Relaxed structures: Li

In pure Li, every Li atom was replaced by Na, K or Rb. Each began in the structure of Li, and the atoms and the lattice relaxed within its symmetry.

Li (Im-3m), relaxed in PBE (VASP):
{"group": "Im-3m", "cell": {"a": 3.429}, "sites": [["Li", "2a", 0, 0, 0]]}

Li (Im-3m), relaxed in LDA (GPAW):
{"group": "Im-3m", "cell": {"a": 3.371}, "sites": [["Li", "2a", 0, 0, 0]]}

Li (Im-3m), relaxed in revPBE (SIESTA):
{"group": "Im-3m", "cell": {"a": 3.465}, "sites": [["Li", "2a", 0, 0, 0]]}

Na (Im-3m), relaxed in LDA (GPAW):
{"group": "Im-3m", "cell": {"a": 4.054}, "sites": [["Na", "2a", 0, 0, 0]]}

Na (Im-3m), relaxed in revPBE (SIESTA):
{"group": "Im-3m", "cell": {"a": 4.252}, "sites": [["Na", "2a", 0, 0, 0]]}

K (Im-3m), relaxed in LDA (GPAW):
{"group": "Im-3m", "cell": {"a": 5.001}, "sites": [["K", "2a", 0, 0, 0]]}

K (Im-3m), relaxed in revPBE (SIESTA):
{"group": "Im-3m", "cell": {"a": 5.123}, "sites": [["K", "2a", 0, 0, 0]]}

Rb (Im-3m), relaxed in PBE (VASP):
{"group": "Im-3m", "cell": {"a": 5.668}, "sites": [["Rb", "2a", 0, 0, 0]]}

Rb (Im-3m), relaxed in LDA (GPAW):
{"group": "Im-3m", "cell": {"a": 5.379}, "sites": [["Rb", "2a", 0, 0, 0]]}

Rb (Im-3m), relaxed in revPBE (SIESTA):
{"group": "Im-3m", "cell": {"a": 5.358}, "sites": [["Rb", "2a", 0, 0, 0]]}
